Computed properties of Zn5FeO6 (C2/m)

Zn5FeO6 was modelled from Mg5NiO6 (C2/m) by replacing Mg by Zn, then replacing Ni by Fe.

We optimised the atoms and lattice with plane-wave r2SCAN in our DFT code, keeping the symmetry. We then ran PBEsol+SOC (VASP) on the result. For comparison we relaxed it with PBEsol (our DFT code).

Computing times, on virtual CPUs of a shared AMD EPYC server
Method | k-points | One run
r2SCAN (our DFT code) | 7×7×6 | 2.8 min on 1 CPU
PBEsol (our DFT code) | 7×7×6 | 1.8 min on 1 CPU
PBEsol+SOC (VASP) | 7×7×6 | not given
r2SCAN (our DFT code, second run) | 7×7×6 | 2.3 min on 1 CPU
HSE06 (our DFT code) | 7×7×6 | 1.9 min on 8 CPUs
PBEsol+DMFT (w2dynamics) | 6×8×8 | not given
One run is the wall time to compute the 12-atom cell from scratch, at fixed geometry with those k-points, plus any analysis of its bands, orbitals and charges, which differs between methods. DMFT's k-points and times are for primitive cells, which can have fewer atoms, and one run covers its bands and all the iterations of its loop.

r2SCAN often misses the gap of magnetic compounds like this one. The density of states is a broadened average over interpolated bands, and can be 20% or more from the value at the Fermi level itself. Bulk Zn5FeO6 was computed with parallel spins. At its relaxed geometry under PBEsol, the lower of two antiparallel starts ends within 15 meV per magnetic atom, so the true order is left open.

Property | r2SCAN | PBEsol | PBEsol+SOC
Formation energy (eV/atom) | −1.464 | −1.236 | n/a
Spin moment per atom (μB) | 0.34 | 0.34 | 0.34
Volume per atom (Å³) | 9.81 | 9.79 | n/a
Density of states within 0.4 eV of E_F (states/eV per atom) | 0.12 | 0.28 | 0.29

It has no band gap in r2SCAN, and the states at the Fermi level are mainly Fe d. PBEsol+U in the program VASP disagrees on the band gap, giving 0.55 eV. Dynamical mean-field theory (PBEsol+DMFT in w2dynamics; U = 7.2 eV and J = 0.82 eV on Fe d; a static U of 8 eV on O p) describes the paramagnet at 600 K. Such results depend on U and J, and a gap is typically 0.6 eV off. The paramagnet is an insulator, whose states are 94% Fe d just below the gap and 0% just above. It has a gap of about 1.4 eV and unscreened d moments of up to 3.9 μB.

At 0 K, r2SCAN finds no imaginary vibration at the zone centre.

The crystal is monoclinic (C2/m). Its primitive cell in extended XYZ format, in Å:
12
Lattice="2.6058 -4.5652 0.0289 2.6058 4.5652 0.0289 -1.6802 0 4.9295" pbc="T T T"
O 0.086 0 3.696
O 3.445 0 1.291
O 0.84 1.537 1.228
O 2.691 -1.537 3.76
O 2.691 1.537 3.76
O 0.84 -1.537 1.228
Zn 0 0 0
Zn 2.606 -1.529 0.029
Zn 2.606 1.529 0.029
Zn 1.766 -3.025 2.494
Zn 1.766 3.025 2.494
Fe 1.766 0 2.494